Computed properties of In3GaSe3S (Pm)

This crystal was built from In3GaSe4 (Pm; itself made from InSe by substitution) by replacing 25% of the Se by S in an ordered pattern.

The geometry is from PBE+D3(BJ) (420 eV cutoff) under symmetry constraints. Single-point runs followed with the hybrid HSE06+D3(BJ)-ATM. Values from the machine-learned potential PET-OMat-S+D3(BJ) follow a separate relaxation.

Computing times, on virtual CPUs of a shared Intel Xeon (Granite Rapids) server
Method | k-points | One run
PBE+D3(BJ) | 4×7×3 | 1.8 min on 1 CPU
HSE06+D3(BJ)-ATM | 2×4×2 | 2.1 min on 4 CPUs
PET-OMat-S+D3(BJ) | n/a | under 1 s on 1 CPU
One run is the wall time to compute the 8-atom cell from scratch, at fixed geometry with those k-points, plus any analysis of its bands, orbitals and charges, which differs between methods.

The formation energy's elemental references include the S8 molecule.

The crystal is monoclinic (Pm). Its primitive cell in fractional coordinates:
a, b, c = 6.813, 3.927, 8.467 Å; α, β, γ = 90°, 105.73°, 90°
Ga 0.6086 0.5 0.3379
S 0.6149 0 0.8667
Se 0.8127 0 0.4761
Se 0.1154 0.5 0.833
Se 0.3486 0.5 0.4928
In 0.117 0 0.3333
In 0.9956 0 0.993
In 0.5026 0.5 0.0133

Property | Method and value
Band gap (eV) | PBE+D3(BJ) gives 0.47, HSE06+D3(BJ)-ATM gives 1.26
Formation energy (eV/atom) | PBE+D3(BJ) gives −0.519, PET-OMat-S+D3(BJ) gives −0.525
Volume per atom (Å³) | PBE+D3(BJ) gives 27.25, PET-OMat-S+D3(BJ) gives 27.30
Bulk modulus (GPa) | PBE+D3(BJ) gives 29, PET-OMat-S+D3(BJ) gives 30
Harmonic-mean electron mass (m_e) | PBE+D3(BJ) gives 0.091
Harmonic-mean hole mass (m_e) | PBE+D3(BJ) gives 0.16

In PBE+D3(BJ) the gap is direct; the valence edge is mainly Se p and S p.

At 0 K, PBE+D3(BJ) finds no imaginary vibration at the zone centre.